Relaxed structures from a DFT study of Pb on In's site in ZnInGaO4 (R3m)

They can include metastable forms and reference structures, such as a clean host or a free molecule. Learned potentials proposed many of the starting structures, and made any amorphous part.

A periodic cell (Ga9In8O36PbZn9, charge +1), relaxed in r2SCAN:
63
Lattice="-4.966 -8.6013 0 4.966 -8.6013 0 -1.6553 -4.7785 8.5883" pbc="T T T"
Zn -0.003 -11.469 0.034
Zn -3.303 -5.743 0.025
Zn -1.645 -2.871 0.028
O 0 -15.299 0.536
O -1.66 -12.432 0.548
O 1.662 -12.429 0.545
O -3.312 -9.558 0.543
O 0.004 -9.551 0.548
O 3.317 -9.553 0.538
O -1.65 -6.693 0.558
O 1.657 -6.693 0.551
O 0.005 -3.828 0.557
O 0.002 -17.203 2.527
Ga -0.002 -15.292 2.492
O -1.646 -14.339 2.513
O 1.65 -14.34 2.512
Ga -1.652 -12.425 2.516
Ga 1.655 -12.423 2.519
O -3.305 -11.461 2.518
O 0.004 -11.47 2.487
O 3.313 -11.46 2.51
Ga -3.308 -9.557 2.492
Ga 0.003 -9.558 2.515
Ga 3.311 -9.553 2.494
O -1.658 -8.607 2.518
O 1.664 -8.607 2.517
Ga -1.653 -6.694 2.527
Ga 1.661 -6.692 2.519
O 0.004 -5.736 2.526
Ga 0.006 -3.822 2.526
O -1.651 -18.16 4.482
O -3.297 -15.299 4.48
O 0.002 -15.292 4.479
O -4.965 -12.411 4.482
O -1.645 -12.421 4.468
O 1.651 -12.42 4.468
O -3.308 -9.557 4.481
O 0.001 -9.567 4.468
O -1.665 -6.697 4.483
In -1.671 -14.311 5.54
In 1.669 -14.312 5.539
In -3.294 -11.494 5.54
In -0.001 -11.466 5.546
In 3.297 -11.494 5.542
In -1.624 -8.601 5.542
In 1.625 -8.598 5.539
In 0.004 -5.735 5.534
Pb 0.001 -17.198 5.555
O -1.659 -16.245 6.625
O -3.316 -13.38 6.61
O -0.001 -13.388 6.594
O -4.967 -10.512 6.62
O -1.666 -10.505 6.602
O 1.663 -10.505 6.594
O -3.307 -7.642 6.622
O -0.002 -7.638 6.609
O -1.651 -4.782 6.599
Zn -3.307 -13.379 8.578
Zn 0.001 -13.378 8.566
Zn -1.652 -10.517 8.579
Zn 1.652 -10.517 8.567
Zn 0.001 -7.65 8.577
Zn -1.649 -4.783 8.56

A periodic cell (Ga9In8O36PbZn9, charge -1), relaxed in r2SCAN:
63
Lattice="-4.966 -8.6013 0 4.966 -8.6013 0 -1.6553 -4.7785 8.5883" pbc="T T T"
Zn -0.035 -11.448 0.025
Zn -3.311 -5.773 0.036
Zn -1.623 -2.849 0.035
O 1.647 -12.42 0.517
O -3.314 -9.557 0.55
O 1.657 -6.691 0.539
O 0.026 -3.84 0.549
O -0.022 -15.315 0.579
O -1.673 -12.437 0.561
O 0.002 -9.535 0.561
O 3.319 -9.528 0.579
O -1.628 -6.706 0.55
O 1.674 -14.332 2.446
O 3.317 -11.486 2.446
Ga -0.002 -15.286 2.534
O -1.668 -14.334 2.485
Ga -1.659 -12.429 2.52
Ga 1.657 -12.424 2.506
O -3.309 -11.478 2.479
O 0.002 -11.468 2.477
Ga -3.298 -9.564 2.525
Ga 3.306 -9.557 2.534
Ga 0.003 -9.549 2.52
O -1.645 -8.597 2.479
O 1.648 -8.589 2.486
Ga -1.64 -6.693 2.509
Ga 1.653 -6.687 2.507
O 0.007 -5.738 2.478
Ga 0.01 -3.834 2.508
O 0.01 -17.208 2.559
O -3.328 -15.281 4.443
O 0.008 -15.122 4.436
O -4.968 -12.442 4.44
O -3.172 -9.637 4.442
O 3.17 -9.647 4.436
O -1.642 -6.679 4.44
O -1.644 -12.42 4.461
O 1.655 -12.424 4.452
O 0.002 -9.568 4.462
In -1.67 -14.318 5.533
In 1.672 -14.316 5.542
In -3.302 -11.489 5.54
In 0.005 -11.471 5.545
In 3.303 -11.492 5.543
In -1.634 -8.597 5.541
In 1.634 -8.596 5.535
In 0 -5.734 5.542
Pb 0.001 -17.202 5.761
O -3.316 -13.38 6.594
O 0.001 -13.365 6.617
O -1.639 -10.521 6.609
O 1.643 -10.519 6.618
O -0.002 -7.64 6.593
O -1.654 -4.779 6.597
O -1.938 -16.082 6.7
O -4.966 -10.84 6.71
O -3.028 -7.48 6.71
Zn -3.311 -13.384 8.555
Zn 0.005 -13.378 8.579
Zn -1.648 -10.518 8.565
Zn 1.656 -10.518 8.58
Zn 0.003 -7.645 8.554
Zn -1.651 -4.782 8.559

A periodic cell (Ga9In8O36PbZn9, atomic moments summing to 0.9 μB), relaxed in r2SCAN:
63
Lattice="-4.966 -8.6013 0 4.966 -8.6013 0 -1.6553 -4.7785 8.5883" pbc="T T T"
Zn -0.02 -11.457 0.034
Zn -3.306 -5.754 0.037
Zn -1.636 -2.861 0.037
O 1.653 -12.423 0.532
O -3.314 -9.557 0.547
O 1.658 -6.692 0.547
O -0.011 -15.308 0.556
O -1.668 -12.435 0.555
O 0.003 -9.541 0.555
O 3.319 -9.539 0.556
O -1.638 -6.7 0.553
O 0.016 -3.834 0.553
O 0.007 -17.206 2.546
Ga -0.001 -15.29 2.512
O -1.656 -14.336 2.501
O 1.663 -14.335 2.472
Ga -1.656 -12.427 2.518
Ga 1.656 -12.423 2.513
O -3.307 -11.47 2.5
O 0.003 -11.469 2.481
O 3.315 -11.473 2.473
Ga -3.303 -9.561 2.509
Ga 0.003 -9.554 2.518
Ga 3.31 -9.555 2.512
O -1.651 -8.603 2.5
O 1.656 -8.598 2.501
Ga -1.646 -6.694 2.517
Ga 1.657 -6.69 2.514
O 0.005 -5.737 2.505
Ga 0.008 -3.828 2.517
O -3.311 -15.29 4.463
O 0.006 -15.2 4.455
O -4.968 -12.424 4.461
O -1.644 -12.421 4.466
O 1.653 -12.422 4.46
O -3.236 -9.6 4.463
O 0.004 -9.568 4.466
O 3.237 -9.607 4.456
O -1.656 -6.688 4.461
In -1.669 -14.314 5.539
In 1.669 -14.314 5.543
In -3.297 -11.494 5.542
In 0.001 -11.468 5.549
In 3.3 -11.491 5.543
In -1.627 -8.6 5.542
In 1.631 -8.598 5.539
In 0.001 -5.734 5.532
Pb -0.003 -17.199 5.634
O -3.318 -13.382 6.602
O 0.001 -13.374 6.607
O -1.652 -10.514 6.607
O 1.652 -10.514 6.607
O -0.001 -7.636 6.602
O -1.651 -4.78 6.598
O -1.785 -16.171 6.661
O -4.966 -10.66 6.663
O -3.183 -7.57 6.664
Zn -3.309 -13.383 8.568
Zn 0.003 -13.378 8.574
Zn -1.65 -10.518 8.573
Zn 1.654 -10.518 8.574
Zn 0.002 -7.648 8.568
Zn -1.65 -4.783 8.559

A periodic cell (Ga9In8O36PbZn9, charge -1), relaxed in r2SCAN:
63
Lattice="-4.966 -8.6013 0 4.966 -8.6013 0 -1.6553 -4.7785 8.5883" pbc="T T T"
Zn -0.029 -11.454 0.005
Zn -3.312 -5.765 0.021
Zn -1.631 -2.853 0.022
O -1.667 -12.433 0.548
O 1.643 -12.417 0.514
O -3.329 -9.549 0.547
O 0 -9.547 0.548
O -1.629 -6.701 0.536
O 1.648 -6.688 0.533
O 0.02 -3.843 0.537
O -0.019 -15.327 0.569
O 3.33 -9.524 0.569
O 1.676 -14.331 2.426
O -3.311 -11.483 2.447
O 3.317 -11.488 2.428
O -1.643 -8.594 2.447
Ga -0.002 -15.279 2.52
O -1.673 -14.333 2.454
Ga -1.66 -12.429 2.514
Ga 1.656 -12.424 2.5
O 0 -11.469 2.485
Ga -3.293 -9.567 2.514
Ga 0.002 -9.551 2.514
Ga 3.299 -9.561 2.52
O 1.644 -8.587 2.455
Ga -1.643 -6.691 2.5
Ga 1.65 -6.687 2.501
O 0.003 -5.736 2.482
Ga 0.007 -3.833 2.5
O 0.008 -17.207 2.607
O -3.322 -15.286 4.438
O 0.002 -15.064 4.412
O -4.967 -12.432 4.433
O 1.658 -12.427 4.446
O -3.123 -9.667 4.418
O 3.118 -9.671 4.413
O -1.65 -6.686 4.433
O -1.655 -12.425 4.455
O 0.001 -9.557 4.455
In -1.671 -14.313 5.54
In 1.668 -14.315 5.537
In -3.303 -11.489 5.543
In 0.002 -11.469 5.523
In 3.299 -11.49 5.536
In -1.635 -8.599 5.543
In 1.629 -8.6 5.54
In -0.002 -5.733 5.512
Pb 0.001 -17.203 5.635
O -3.326 -13.385 6.593
O 0.002 -13.357 6.618
O -1.636 -10.524 6.601
O 1.638 -10.526 6.618
O -0.004 -7.63 6.592
O -1.651 -4.781 6.583
O -1.907 -16.101 6.677
O -4.971 -10.805 6.692
O -3.06 -7.494 6.694
Zn -1.653 -4.781 8.533
Zn -3.313 -13.386 8.559
Zn 0.002 -13.377 8.581
Zn -1.65 -10.518 8.552
Zn 1.652 -10.52 8.581
Zn 0.002 -7.644 8.559

A periodic cell (Ga25In24O100PbZn25, charge +1), relaxed in r2SCAN:
175
Lattice="-8.2766 -4.7785 8.5883 0 9.557 8.5883 -8.2766 4.7785 -8.5883" pbc="T T T"
Ga -9.931 3.822 -6.101
Ga -6.621 3.823 -6.102
O -8.276 4.778 -6.061
Ga -8.275 6.689 -6.102
O -9.931 3.824 -4.111
O -6.624 3.824 -4.111
O -8.277 6.69 -4.111
In -13.251 1.907 -3.046
In -9.951 1.881 -3.039
In -6.603 1.881 -3.039
In -3.304 1.907 -3.046
In -11.623 4.778 -3.038
Pb -8.277 4.781 -3.032
In -4.932 4.778 -3.039
In -9.949 7.676 -3.038
In -6.606 7.677 -3.039
In -8.277 10.522 -3.046
O -11.58 2.872 -1.985
O -8.277 2.869 -1.962
O -4.975 2.872 -1.986
O -9.931 5.734 -1.961
O -6.623 5.734 -1.961
O -8.277 8.593 -1.985
Zn -11.595 2.863 -0.01
Zn -8.277 2.858 0.036
Zn -4.958 2.863 -0.01
Zn -9.94 5.739 0.038
Zn -6.614 5.739 0.037
Zn -8.277 8.611 -0.01
O -8.277 4.779 0.548
O -13.249 1.909 0.557
O -9.939 1.91 0.552
O -6.615 1.91 0.553
O -3.305 1.908 0.557
O -11.593 4.775 0.553
O -4.961 4.774 0.553
O -9.931 7.653 0.552
O -6.623 7.653 0.553
O -8.277 10.52 0.557
Ga -11.587 -0.958 2.522
Ga -8.276 -0.957 2.523
Ga -4.966 -0.958 2.522
O -13.251 -0.005 2.519
O -9.933 0 2.505
O -6.618 -0.001 2.506
O -3.3 -0.006 2.52
Ga -13.247 1.909 2.526
Ga -9.936 1.909 2.528
Ga -6.616 1.909 2.529
Ga -3.305 1.908 2.526
O -14.906 2.862 2.518
O -11.594 2.863 2.513
O -8.276 2.866 2.499
O -4.958 2.862 2.514
O -1.645 2.861 2.519
Ga -14.899 4.78 2.522
Ga -11.591 4.776 2.528
Ga -8.276 4.778 2.534
Ga -4.961 4.776 2.529
Ga -1.653 4.78 2.522
O -13.243 5.732 2.505
O -9.932 5.734 2.497
O -6.62 5.734 2.499
O -3.309 5.732 2.506
Ga -13.243 7.646 2.523
Ga -3.31 7.646 2.523
Ga -9.932 7.651 2.528
Ga -6.621 7.651 2.528
O -11.586 8.603 2.505
O -8.276 8.609 2.514
O -4.966 8.603 2.505
Ga -11.589 10.513 2.522
Ga -8.276 10.518 2.526
Ga -4.963 10.513 2.522
O -9.931 11.478 2.518
O -6.621 11.479 2.519
O -11.586 -0.957 4.474
O -8.277 -0.954 4.473
O -4.968 -0.957 4.474
O -13.256 1.904 4.486
O -9.933 1.912 4.477
O -6.621 1.912 4.477
O -3.297 1.904 4.487
O -14.898 4.782 4.474
O -11.588 4.778 4.476
O -8.277 4.779 4.476
O -4.966 4.778 4.477
O -1.656 4.782 4.474
O -13.242 7.646 4.473
O -9.932 7.647 4.476
O -6.622 7.647 4.477
O -3.312 7.645 4.473
O -11.591 10.512 4.473
O -8.277 10.529 4.486
O -4.964 10.512 4.473
In -8.277 -2.867 5.536
In -9.926 0.001 5.548
In -6.628 0 5.548
In -13.239 5.741 5.548
In -3.315 5.741 5.548
In -14.899 8.602 5.536
In -11.591 8.596 5.547
In -4.963 8.596 5.548
In -1.655 8.602 5.536
In -11.581 2.871 5.551
In -8.277 2.868 5.553
In -4.973 2.871 5.552
In -9.932 5.734 5.553
In -6.623 5.734 5.553
In -8.277 8.594 5.551
O -9.934 -1.912 6.602
O -6.621 -1.912 6.602
O -11.586 0.958 6.614
O -8.277 0.955 6.61
O -4.969 0.958 6.614
O -13.24 3.825 6.613
O -9.932 3.824 6.61
O -6.622 3.824 6.61
O -3.314 3.825 6.614
O -14.9 6.69 6.602
O -11.589 6.691 6.609
O -8.278 6.69 6.61
O -4.966 6.691 6.61
O -1.655 6.69 6.602
O -13.244 9.559 6.602
O -9.932 9.554 6.613
O -6.623 9.554 6.613
O -3.311 9.559 6.602
Zn -9.934 -1.911 8.567
Zn -6.62 -1.91 8.567
Zn -11.579 0.958 8.585
Zn -8.277 0.957 8.578
Zn -4.975 0.959 8.585
Zn -13.236 3.829 8.584
Zn -9.93 3.825 8.579
Zn -6.624 3.825 8.579
Zn -3.317 3.83 8.585
Zn -14.898 6.689 8.567
Zn -11.587 6.69 8.578
Zn -8.277 6.687 8.579
Zn -4.967 6.69 8.578
Zn -1.655 6.689 8.568
Zn -9.934 9.549 8.584
Zn -6.619 9.549 8.585
Zn -13.241 9.559 8.567
Zn -3.312 9.558 8.567
O -8.277 -2.874 9.126
O -9.929 -0.007 9.144
O -6.624 -0.007 9.144
O -11.587 2.868 9.143
O -8.277 2.865 9.142
O -4.967 2.868 9.143
O -13.248 5.741 9.144
O -9.934 5.736 9.142
O -6.62 5.736 9.142
O -3.306 5.741 9.144
O -14.905 8.606 9.126
O -11.595 8.603 9.144
O -8.277 8.601 9.143
O -4.958 8.603 9.145
O -1.649 8.606 9.126
O -8.276 0.954 11.095
Ga -8.276 2.868 11.109
O -9.932 3.822 11.094
O -6.62 3.822 11.094
Ga -9.931 5.734 11.109
Ga -6.621 5.734 11.109
O -11.588 6.691 11.095
O -8.276 6.69 11.094
O -4.964 6.69 11.095
O -8.277 2.867 13.058
O -9.933 5.735 13.058
O -6.621 5.735 13.058
O -8.277 4.779 15.177
Zn -8.277 4.779 17.132

A periodic cell (Ga25In24O100PbZn25, charge -1), relaxed in r2SCAN:
175
Lattice="-8.2766 -4.7785 8.5883 0 9.557 8.5883 -8.2766 4.7785 -8.5883" pbc="T T T"
Zn -8.276 4.778 -8.574
Ga -9.942 3.816 -6.038
Ga -6.609 3.816 -6.039
O -8.275 4.777 -6.014
Ga -8.276 6.701 -6.038
O -10.07 3.742 -4.128
O -6.484 3.743 -4.128
O -8.276 6.85 -4.129
In -13.247 1.909 -3.026
In -9.947 1.876 -3.037
In -6.607 1.876 -3.037
In -3.308 1.909 -3.026
In -11.626 4.782 -3.038
In -4.929 4.782 -3.037
In -9.955 7.676 -3.038
In -6.599 7.676 -3.037
In -8.277 10.516 -3.026
Pb -8.276 4.777 -2.817
O -11.604 2.857 -1.962
O -4.95 2.857 -1.963
O -8.277 8.62 -1.962
O -8.277 2.528 -1.877
O -10.226 5.903 -1.878
O -6.329 5.903 -1.877
Zn -13.242 -0.004 0.007
Zn -3.311 -0.004 0.007
Zn -8.277 2.826 0.033
Zn -14.9 2.868 0.008
Zn -11.591 2.864 -0.005
Zn -4.962 2.864 -0.006
Zn -1.653 2.868 0.007
Zn -9.967 5.754 0.031
Zn -6.586 5.754 0.033
Zn -8.277 8.605 -0.005
Zn -9.935 11.469 0.008
Zn -6.618 11.469 0.007
O -8.277 4.779 0.522
O -13.244 1.909 0.552
O -9.955 1.893 0.576
O -6.598 1.893 0.574
O -3.308 1.909 0.552
O -11.613 4.767 0.575
O -4.939 4.767 0.574
O -9.936 7.673 0.575
O -6.617 7.674 0.576
O -8.277 10.514 0.552
Ga -11.583 -0.957 2.528
Ga -8.276 -0.959 2.526
Ga -4.969 -0.958 2.528
O -13.224 0.007 2.489
O -9.925 -0.006 2.516
O -6.626 -0.006 2.515
O -3.327 0.008 2.489
Ga -13.234 1.915 2.521
Ga -9.934 1.907 2.531
Ga -6.618 1.907 2.529
Ga -3.318 1.915 2.521
O -14.881 2.877 2.488
O -11.579 2.871 2.512
O -8.276 2.869 2.486
O -4.973 2.871 2.512
O -1.671 2.877 2.489
Ga -14.896 4.781 2.528
Ga -11.591 4.777 2.53
Ga -8.276 4.778 2.512
Ga -4.961 4.777 2.529
Ga -1.655 4.781 2.528
O -13.243 5.741 2.515
O -9.928 5.732 2.488
O -6.623 5.732 2.487
O -3.308 5.741 2.515
Ga -13.244 7.646 2.526
Ga -9.933 7.649 2.53
Ga -6.619 7.649 2.531
Ga -3.308 7.646 2.526
O -11.593 8.598 2.515
O -8.276 8.591 2.512
O -4.957 8.598 2.516
Ga -11.589 10.509 2.528
Ga -8.276 10.503 2.521
Ga -4.963 10.509 2.528
O -9.932 11.449 2.488
O -6.619 11.448 2.489
O -11.564 -0.964 4.478
O -8.277 -0.965 4.48
O -4.991 -0.964 4.478
O -13.222 1.924 4.457
O -9.921 1.915 4.473
O -6.633 1.915 4.473
O -3.332 1.923 4.458
O -14.893 4.803 4.478
O -11.579 4.785 4.473
O -8.276 4.778 4.466
O -4.976 4.785 4.472
O -1.661 4.803 4.478
O -13.251 7.649 4.48
O -9.935 7.634 4.473
O -6.62 7.633 4.473
O -3.304 7.649 4.48
O -11.607 10.495 4.479
O -8.278 10.488 4.457
O -4.948 10.495 4.478
In -11.585 2.868 5.547
In -8.277 2.868 5.549
In -4.969 2.868 5.547
In -9.931 5.733 5.548
In -6.623 5.733 5.549
In -8.277 8.598 5.548
In -8.277 -2.87 5.563
In -9.921 -0.004 5.55
In -6.633 -0.004 5.551
In -13.24 5.746 5.55
In -3.314 5.745 5.55
In -14.9 8.601 5.563
In -11.597 8.592 5.55
In -4.958 8.592 5.55
In -1.654 8.601 5.563
O -9.924 -1.917 6.624
O -6.63 -1.917 6.625
O -11.537 0.962 6.608
O -8.277 0.959 6.612
O -5.018 0.962 6.608
O -9.927 3.826 6.61
O -6.627 3.825 6.61
O -13.211 3.863 6.607
O -3.343 3.863 6.607
O -14.899 6.699 6.624
O -11.584 6.687 6.612
O -8.277 6.683 6.61
O -4.969 6.688 6.612
O -1.655 6.699 6.624
O -9.952 9.508 6.607
O -6.602 9.509 6.608
O -13.252 9.552 6.624
O -3.302 9.552 6.623
Zn -11.585 0.956 8.569
Zn -8.276 0.959 8.58
Zn -4.967 0.957 8.569
Zn -13.24 3.823 8.569
Zn -9.932 3.822 8.578
Zn -6.621 3.822 8.578
Zn -3.313 3.823 8.569
Zn -11.584 6.688 8.579
Zn -8.277 6.69 8.578
Zn -4.969 6.688 8.58
Zn -9.931 9.554 8.569
Zn -6.621 9.554 8.569
O -9.928 0.008 9.144
O -6.624 0.009 9.145
O -11.585 2.868 9.143
O -8.277 2.871 9.146
O -4.968 2.868 9.143
O -13.233 5.732 9.144
O -9.928 5.732 9.146
O -6.625 5.732 9.146
O -3.32 5.732 9.145
O -11.581 8.594 9.144
O -8.277 8.598 9.143
O -4.972 8.593 9.145
O -8.277 -2.874 9.165
O -14.903 8.603 9.164
O -1.65 8.604 9.165
O -8.275 0.959 11.097
Ga -8.276 2.866 11.118
O -9.929 3.823 11.097
O -6.622 3.823 11.097
Ga -9.931 5.733 11.118
Ga -6.621 5.733 11.118
O -11.583 6.687 11.097
O -8.275 6.687 11.097
O -4.968 6.687 11.097
O -8.277 2.871 13.071
O -9.928 5.731 13.071
O -6.626 5.731 13.071
O -8.277 4.778 15.215

A periodic cell (Ga9In8O36PbZn9, charge +1), relaxed in HSE06:
63
Lattice="-4.966 -8.6013 0 4.966 -8.6013 0 -1.6553 -4.7785 8.5883" pbc="T T T"
Zn -0.004 -11.467 0.031
Zn -3.304 -5.739 0.022
Zn -1.649 -2.871 0.023
O -0.001 -15.296 0.538
O -3.314 -9.556 0.544
O 3.314 -9.553 0.539
O -1.661 -12.429 0.554
O 1.66 -12.428 0.552
O 0.002 -9.551 0.554
O -1.652 -6.691 0.564
O 1.656 -6.691 0.559
O 0.003 -3.826 0.564
O 0.004 -17.204 2.528
Ga 0.001 -15.295 2.489
O -1.643 -14.341 2.523
O 1.651 -14.341 2.517
Ga -1.652 -12.426 2.518
Ga 1.656 -12.424 2.523
O -3.304 -11.462 2.525
O 0.004 -11.47 2.495
O 3.314 -11.461 2.516
Ga -3.308 -9.558 2.49
Ga 0.004 -9.558 2.518
Ga 3.315 -9.555 2.49
O -1.657 -8.609 2.524
O 1.668 -8.608 2.525
Ga -1.652 -6.695 2.53
Ga 1.662 -6.693 2.525
O 0.006 -5.737 2.535
Ga 0.006 -3.823 2.53
O -1.638 -18.152 4.484
O -3.294 -15.3 4.488
O 0.003 -15.308 4.483
O -4.964 -12.411 4.488
O -1.646 -12.423 4.472
O 1.652 -12.422 4.471
O -3.322 -9.55 4.486
O 0.003 -9.566 4.472
O -1.665 -6.698 4.488
Pb 0.001 -17.2 5.548
In -1.666 -14.314 5.54
In 1.666 -14.315 5.536
In -3.294 -11.49 5.537
In 0 -11.468 5.545
In 3.298 -11.488 5.537
In -1.629 -8.604 5.538
In 1.631 -8.602 5.539
In 0.003 -5.736 5.532
O -1.642 -16.254 6.608
O -3.314 -13.379 6.597
O 0 -13.387 6.585
O -4.967 -10.496 6.604
O -1.665 -10.506 6.591
O 1.663 -10.507 6.585
O -3.324 -7.651 6.605
O -0.002 -7.641 6.597
O -1.653 -4.779 6.588
Zn -3.309 -13.377 8.576
Zn -0.003 -13.375 8.566
Zn -1.654 -10.514 8.577
Zn 1.648 -10.513 8.567
Zn -0.002 -7.649 8.576
Zn -1.653 -4.781 8.557

A periodic cell (Ga9In8O36PbZn9, charge -1), relaxed in HSE06:
63
Lattice="-4.966 -8.6013 0 4.966 -8.6013 0 -1.6553 -4.7785 8.5883" pbc="T T T"
Zn -0.036 -11.447 0.018
Zn -3.313 -5.777 0.031
Zn -1.62 -2.844 0.031
O 1.649 -12.42 0.506
O 1.657 -6.691 0.542
O -0.024 -15.314 0.589
O -1.671 -12.436 0.566
O -3.316 -9.554 0.56
O 0.002 -9.538 0.566
O 3.317 -9.525 0.588
O -1.629 -6.705 0.551
O 0.025 -3.839 0.551
O 1.675 -14.332 2.446
O 3.318 -11.486 2.447
Ga -0.003 -15.285 2.541
O -1.671 -14.333 2.492
Ga -1.662 -12.428 2.522
Ga 1.661 -12.427 2.499
O -3.31 -11.477 2.488
O 0.005 -11.471 2.482
Ga -3.297 -9.565 2.536
Ga 3.304 -9.557 2.54
Ga 0.001 -9.548 2.522
O -1.647 -8.596 2.487
O 1.647 -8.588 2.492
Ga -1.638 -6.692 2.505
Ga 1.65 -6.687 2.504
O 0.007 -5.738 2.479
Ga 0.011 -3.836 2.505
O 0.011 -17.208 2.582
O -3.323 -15.284 4.438
O 0.008 -15.125 4.439
O -4.968 -12.439 4.433
O 1.654 -12.423 4.448
O 3.171 -9.646 4.439
O -1.643 -6.681 4.433
O -1.644 -12.42 4.464
O -3.173 -9.636 4.45
O 0.003 -9.569 4.463
In -1.669 -14.318 5.539
In 1.674 -14.317 5.543
In -3.305 -11.489 5.544
In 3.306 -11.492 5.543
In -1.633 -8.597 5.543
In 1.633 -8.598 5.538
In 0 -5.733 5.537
In 0.004 -11.469 5.552
Pb 0.006 -17.206 5.752
O -3.316 -13.381 6.584
O 0.003 -13.367 6.611
O -1.642 -10.52 6.604
O 1.648 -10.52 6.611
O -0.001 -7.638 6.584
O -1.654 -4.778 6.589
O -1.919 -16.095 6.684
O -4.969 -10.819 6.697
O -3.045 -7.489 6.697
Zn -3.312 -13.384 8.553
Zn 0.002 -13.376 8.578
Zn -1.648 -10.518 8.564
Zn 1.653 -10.517 8.578
Zn 0.002 -7.643 8.553
Zn -1.654 -4.78 8.558

A periodic cell (Ga9In8O36PbZn9, net moment 1 μB), relaxed in HSE06:
63
Lattice="-4.966 -8.6013 0 4.966 -8.6013 0 -1.6553 -4.7785 8.5883" pbc="T T T"
Zn -0.021 -11.456 0.025
Zn -3.31 -5.757 0.029
Zn -1.635 -2.856 0.029
O 1.654 -12.423 0.528
O -0.013 -15.307 0.564
O -1.668 -12.431 0.558
O -3.316 -9.554 0.55
O 0 -9.543 0.557
O 3.318 -9.538 0.564
O -1.641 -6.698 0.556
O 1.656 -6.69 0.55
O 0.014 -3.832 0.556
Ga -0.002 -15.288 2.515
O -1.658 -14.336 2.505
O 1.664 -14.334 2.48
Ga -1.657 -12.427 2.518
Ga 1.657 -12.424 2.509
O -3.307 -11.471 2.504
O 0.004 -11.469 2.486
O 3.315 -11.474 2.479
Ga -3.301 -9.561 2.51
Ga 0.003 -9.553 2.518
Ga 3.308 -9.555 2.515
O -1.65 -8.601 2.504
O 1.655 -8.597 2.505
Ga -1.645 -6.693 2.515
Ga 1.656 -6.69 2.512
O 0.006 -5.737 2.508
Ga 0.008 -3.829 2.515
O 0.007 -17.206 2.563
O -3.31 -15.291 4.462
O 0.006 -15.207 4.459
O -4.966 -12.425 4.458
O -1.645 -12.421 4.467
O 1.654 -12.422 4.46
O -3.238 -9.598 4.461
O 0.003 -9.566 4.467
O 3.241 -9.603 4.458
O -1.654 -6.689 4.459
In -1.666 -14.315 5.539
In 1.669 -14.314 5.54
In -3.299 -11.485 5.54
In 3.3 -11.487 5.54
In -1.632 -8.602 5.54
In 1.633 -8.602 5.539
In 0.001 -5.733 5.53
Pb 0.004 -17.207 5.631
In 0.002 -11.467 5.55
O -1.774 -16.177 6.643
O -3.317 -13.379 6.588
O 0.001 -13.373 6.599
O -4.968 -10.652 6.649
O -1.65 -10.514 6.599
O 1.652 -10.515 6.6
O -3.19 -7.572 6.648
O -0.002 -7.638 6.588
O -1.652 -4.778 6.586
Zn -3.312 -13.38 8.563
Zn 0 -13.375 8.572
Zn -1.651 -10.516 8.569
Zn 1.651 -10.515 8.573
Zn -0.001 -7.645 8.563
Zn -1.653 -4.78 8.555

A periodic cell (Ga9In8O36PbZn9, charge +1), relaxed in DD-RSH-CAM:
63
Lattice="-4.966 -8.6013 0 4.966 -8.6013 0 -1.6553 -4.7785 8.5883" pbc="T T T"
Zn -0.003 -11.468 0.035
Zn -3.305 -5.737 0.025
Zn -1.65 -2.871 0.028
O -0.001 -15.296 0.549
O -1.66 -12.429 0.565
O 1.66 -12.428 0.566
O -3.313 -9.556 0.555
O 0.002 -9.551 0.565
O 3.314 -9.554 0.55
O -1.653 -6.691 0.575
O 1.656 -6.691 0.569
O 0.002 -3.826 0.575
O 0.004 -17.204 2.524
Ga 0.001 -15.296 2.493
O -1.642 -14.342 2.522
O 1.65 -14.341 2.518
Ga -1.652 -12.426 2.522
Ga 1.656 -12.424 2.528
O -3.304 -11.461 2.525
O 0.004 -11.47 2.496
O 3.313 -11.46 2.517
Ga -3.308 -9.558 2.494
Ga 0.004 -9.558 2.522
Ga 3.315 -9.555 2.494
O -1.658 -8.61 2.525
O 1.668 -8.609 2.525
Ga -1.652 -6.695 2.534
Ga 1.663 -6.694 2.528
O 0.006 -5.737 2.535
Ga 0.006 -3.822 2.534
O -1.631 -18.149 4.486
O -3.295 -15.3 4.488
O 0.003 -15.315 4.485
O -4.964 -12.411 4.488
O -1.647 -12.423 4.472
O 1.653 -12.423 4.472
O 0.003 -9.565 4.472
O -3.329 -9.547 4.487
O -1.665 -6.698 4.488
Pb 0.002 -17.199 5.54
In -1.666 -14.315 5.532
In 1.666 -14.316 5.53
In -3.294 -11.489 5.53
In 0 -11.467 5.536
In 3.298 -11.488 5.53
In -1.629 -8.604 5.53
In 1.631 -8.601 5.531
In 0.003 -5.736 5.527
O -1.635 -16.259 6.594
O -3.313 -13.378 6.587
O -0.001 -13.387 6.573
O -4.966 -10.486 6.589
O -1.666 -10.506 6.579
O 1.663 -10.506 6.573
O -3.332 -7.656 6.591
O -0.002 -7.642 6.587
O -1.654 -4.779 6.578
Zn -3.309 -13.377 8.58
Zn -0.003 -13.375 8.569
Zn -1.654 -10.514 8.581
Zn 1.649 -10.513 8.57
Zn -0.002 -7.649 8.58
Zn -1.653 -4.78 8.561
